Relaxed structures: CdSnP2

Films of CdSnP2 with (11-20) faces were cut to different thicknesses. Each has the bulk's composition, and bare surfaces. Indices refer to the conventional cell of the ordered crystal (R3m). On the cubic axes of the simpler crystal in which Cd and Sn aren't told apart, (11-20) is of the type {110}. The in-plane lattice was held at the bulk's, and all atoms relaxed.

The (11-20) surface of CdSnP2 (R3m), 4.2 Å film, relaxed in PBEsol (VASP):
8
Lattice="7.1526 0.0011 0 -2.4282 6.7961 0 0 0 15.0803" pbc="T T F"
P 5.783 3.557 6.078
P 3.392 0.116 6.506
Sn 3.853 2.503 7.111
Cd -1.184 5.72 7.333
Cd 0.03 2.322 7.748
Sn 2.639 5.901 7.969
P 2.178 3.514 8.574
P 6.997 0.159 9.002

The (11-20) surface of CdSnP2 (R3m), 6.2 Å film, relaxed in PBEsol (VASP):
12
Lattice="7.1526 0.0011 0 -2.4282 6.7961 0 0 0 17.1605" pbc="T T F"
P 5.922 3.381 6.17
P 1.178 6.792 6.381
Sn 3.812 2.43 6.868
Cd -1.133 5.792 6.888
P 7.06 0.175 8.58
Cd -0.396 2.698 8.58
P 2.153 3.499 8.58
Sn 2.3 6.116 8.58
Sn 3.812 2.43 10.292
Cd -1.133 5.792 10.272
P 1.178 6.792 10.78
P 5.922 3.381 10.99

The (11-20) surface of CdSnP2 (R3m), 8.3 Å film, relaxed in PBEsol (VASP):
16
Lattice="7.1526 0.0011 0 -2.4282 6.7961 0 0 0 19.2408" pbc="T T F"
P 5.91 3.416 6.017
P 1.148 6.793 6.496
Sn 3.909 2.441 6.942
Cd -1.145 5.703 7.042
Cd -0.274 2.611 8.308
P 2.222 3.445 8.568
Sn 2.38 6.048 8.554
P -0.044 0.129 8.738
P -1.258 3.527 10.503
P 3.436 0.047 10.673
Sn 3.594 2.65 10.686
Cd -1.488 6.009 10.933
Cd 0.07 2.305 12.199
Sn 2.694 5.839 12.299
P 2.363 3.395 12.744
P 7.124 0.018 13.224
